Relaxed structures: ScWFe

Superlattices of ScWFe and LaWFe were built with (100) interfaces. Each has n planes of Sc and then n of La, and n was varied. Indices refer to the conventional cell of the ordered crystal (Imma). On the tetragonal axes of the simpler crystal in which Fe and W aren't told apart, (100) is of the type {100}. Each stands free: its atoms and lattice relaxed, so the two kinds of layer share one in-plane lattice. The two pure crystals are given unstrained, in the same structure.

ScWFe (Imma), spin-polarized, relaxed in PBEsol (VASP):
{"group": "Imma", "cell": {"a": 5.19, "b": 5.219, "c": 6.868}, "sites": [["Fe", "4a", 0, 0, 0], ["Sc", "4e", 0, 0.25, 0.6337], ["W", "4c", 0.25, 0.25, 0.25]]}

ScWFe (Imma), spin-polarized, relaxed in r2SCAN (VASP) (doubtful):
{"group": "Imma", "cell": {"a": 5.179, "b": 5.198, "c": 7.276}, "sites": [["Fe", "4a", 0, 0, 0], ["Sc", "4e", 0, 0.25, 0.6269], ["W", "4c", 0.25, 0.25, 0.25]]}

LaScW2Fe2 (Pmna), 2 + 2 superlattice, spin-polarized, relaxed in r2SCAN (VASP) (doubtful):
{"group": "Pmna", "cell": {"a": 5.407, "b": 10.467, "c": 7.705}, "sites": [["Fe", "4g", 0.25, 0.1134, 0.75], ["Fe", "4g", 0.25, 0.3623, 0.25], ["La", "4h", 0, 0.373, 0.6235], ["Sc", "4h", 0, 0.12, 0.3694], ["W", "2a", 0, 0, 0], ["W", "2d", 0, 0.5, 0], ["W", "4h", 0, 0.2423, 0.0135]]}

LaWFe (Imma), relaxed in r2SCAN (VASP):
{"group": "Imma", "cell": {"a": 5.309, "b": 5.878, "c": 7.177}, "sites": [["Fe", "4a", 0, 0, 0], ["La", "4e", 0, 0.25, 0.6409], ["W", "4c", 0.25, 0.25, 0.25]]}
